Relaxed structures: TaNbRu3Co3

In TaNbRu3Co3, every Nb atom was replaced by Ti, Mo or W. Each began in the structure of TaNbRu3Co3, and the atoms and the lattice relaxed within its symmetry.

TaNbRu3Co3 (P4mm), relaxed in LDA (VASP):
{"group": "P4mm", "cell": {"a": 3.719, "c": 7.383}, "sites": [["Co", "1a", 0, 0, 0.739], ["Co", "2c", 0, 0.5, 0.5063], ["Nb", "1b", 0.5, 0.5, 0.2606], ["Ru", "1a", 0, 0, 0.2674], ["Ru", "2c", 0, 0.5, 0.9919], ["Ta", "1b", 0.5, 0.5, 0.7366]]}

TaNbRu3Co3 (P4mm), relaxed in TM (VASP):
{"group": "P4mm", "cell": {"a": 3.753, "c": 7.459}, "sites": [["Co", "1a", 0, 0, 0.7385], ["Co", "2c", 0, 0.5, 0.506], ["Nb", "1b", 0.5, 0.5, 0.2598], ["Ru", "1a", 0, 0, 0.2673], ["Ru", "2c", 0, 0.5, 0.9924], ["Ta", "1b", 0.5, 0.5, 0.7377]]}

TaNbRu3Co3 (P4mm), relaxed in rSCAN (VASP):
{"group": "P4mm", "cell": {"a": 3.758, "c": 7.477}, "sites": [["Co", "1a", 0, 0, 0.7391], ["Co", "2c", 0, 0.5, 0.5068], ["Nb", "1b", 0.5, 0.5, 0.2597], ["Ru", "1a", 0, 0, 0.2679], ["Ru", "2c", 0, 0.5, 0.9911], ["Ta", "1b", 0.5, 0.5, 0.7375]]}

TaNbRu3Co3 (P4mm), relaxed in HSE06 (our DFT code):
{"group": "P4mm", "cell": {"a": 3.73, "c": 7.457}, "sites": [["Co", "1a", 0, 0, 0.7396], ["Co", "2c", 0, 0.5, 0.5078], ["Nb", "1b", 0.5, 0.5, 0.2583], ["Ru", "1a", 0, 0, 0.2664], ["Ru", "2c", 0, 0.5, 0.9907], ["Ta", "1b", 0.5, 0.5, 0.7387]]}

TaTiRu3Co3 (P4mm), relaxed in TM (VASP):
{"group": "P4mm", "cell": {"a": 3.723, "c": 7.434}, "sites": [["Co", "1a", 0, 0, 0.7376], ["Co", "2c", 0, 0.5, 0.5028], ["Ru", "1a", 0, 0, 0.2681], ["Ru", "2c", 0, 0.5, 0.9954], ["Ta", "1b", 0.5, 0.5, 0.7361], ["Ti", "1b", 0.5, 0.5, 0.2618]]}

TaTiRu3Co3 (P4mm), relaxed in rSCAN (VASP):
{"group": "P4mm", "cell": {"a": 3.718, "c": 7.449}, "sites": [["Co", "1a", 0, 0, 0.7381], ["Co", "2c", 0, 0.5, 0.5027], ["Ru", "1a", 0, 0, 0.269], ["Ru", "2c", 0, 0.5, 0.995], ["Ta", "1b", 0.5, 0.5, 0.7354], ["Ti", "1b", 0.5, 0.5, 0.262]]}

TaTiRu3Co3 (P4mm), relaxed in HSE06 (our DFT code):
{"group": "P4mm", "cell": {"a": 3.684, "c": 7.488}, "sites": [["Co", "1a", 0, 0, 0.739], ["Co", "2c", 0, 0.5, 0.5054], ["Ru", "1a", 0, 0, 0.2669], ["Ru", "2c", 0, 0.5, 0.9925], ["Ta", "1b", 0.5, 0.5, 0.7345], ["Ti", "1b", 0.5, 0.5, 0.2637]]}

TaMoRu3Co3 (P4mm), relaxed in TM (VASP):
{"group": "P4mm", "cell": {"a": 3.733, "c": 7.416}, "sites": [["Co", "1a", 0, 0, 0.7395], ["Co", "2c", 0, 0.5, 0.5013], ["Mo", "1b", 0.5, 0.5, 0.2577], ["Ru", "1a", 0, 0, 0.266], ["Ru", "2c", 0, 0.5, 0.9987], ["Ta", "1b", 0.5, 0.5, 0.7368]]}

TaMoRu3Co3 (P4mm), relaxed in rSCAN (VASP):
{"group": "P4mm", "cell": {"a": 3.731, "c": 7.423}, "sites": [["Co", "1a", 0, 0, 0.7396], ["Co", "2c", 0, 0.5, 0.5013], ["Mo", "1b", 0.5, 0.5, 0.257], ["Ru", "1a", 0, 0, 0.2667], ["Ru", "2c", 0, 0.5, 0.9988], ["Ta", "1b", 0.5, 0.5, 0.7364]]}

TaMoRu3Co3 (P4mm), relaxed in HSE06 (our DFT code):
{"group": "P4mm", "cell": {"a": 3.708, "c": 7.408}, "sites": [["Co", "1a", 0, 0, 0.7397], ["Co", "2c", 0, 0.5, 0.5032], ["Mo", "1b", 0.5, 0.5, 0.2526], ["Ru", "1a", 0, 0, 0.2664], ["Ru", "2c", 0, 0.5, 0.9988], ["Ta", "1b", 0.5, 0.5, 0.7374]]}

TaWRu3Co3 (P4mm), relaxed in LDA (VASP):
{"group": "P4mm", "cell": {"a": 3.698, "c": 7.337}, "sites": [["Co", "1a", 0, 0, 0.7395], ["Co", "2c", 0, 0.5, 0.5008], ["Ru", "1a", 0, 0, 0.2664], ["Ru", "2c", 0, 0.5, 0.9987], ["Ta", "1b", 0.5, 0.5, 0.7362], ["W", "1b", 0.5, 0.5, 0.2589]]}

TaWRu3Co3 (P4mm), relaxed in TM (VASP):
{"group": "P4mm", "cell": {"a": 3.739, "c": 7.417}, "sites": [["Co", "1a", 0, 0, 0.739], ["Co", "2c", 0, 0.5, 0.5015], ["Ru", "1a", 0, 0, 0.2661], ["Ru", "2c", 0, 0.5, 0.9981], ["Ta", "1b", 0.5, 0.5, 0.7375], ["W", "1b", 0.5, 0.5, 0.2583]]}

TaWRu3Co3 (P4mm), relaxed in rSCAN (VASP):
{"group": "P4mm", "cell": {"a": 3.733, "c": 7.42}, "sites": [["Co", "1a", 0, 0, 0.7392], ["Co", "2c", 0, 0.5, 0.5009], ["Ru", "1a", 0, 0, 0.2669], ["Ru", "2c", 0, 0.5, 0.999], ["Ta", "1b", 0.5, 0.5, 0.7369], ["W", "1b", 0.5, 0.5, 0.2572]]}

TaWRu3Co3 (P4mm), relaxed in HSE06 (our DFT code):
{"group": "P4mm", "cell": {"a": 3.715, "c": 7.413}, "sites": [["Co", "1a", 0, 0, 0.7394], ["Co", "2c", 0, 0.5, 0.5031], ["Ru", "1a", 0, 0, 0.2664], ["Ru", "2c", 0, 0.5, 0.9977], ["Ta", "1b", 0.5, 0.5, 0.7382], ["W", "1b", 0.5, 0.5, 0.2543]]}
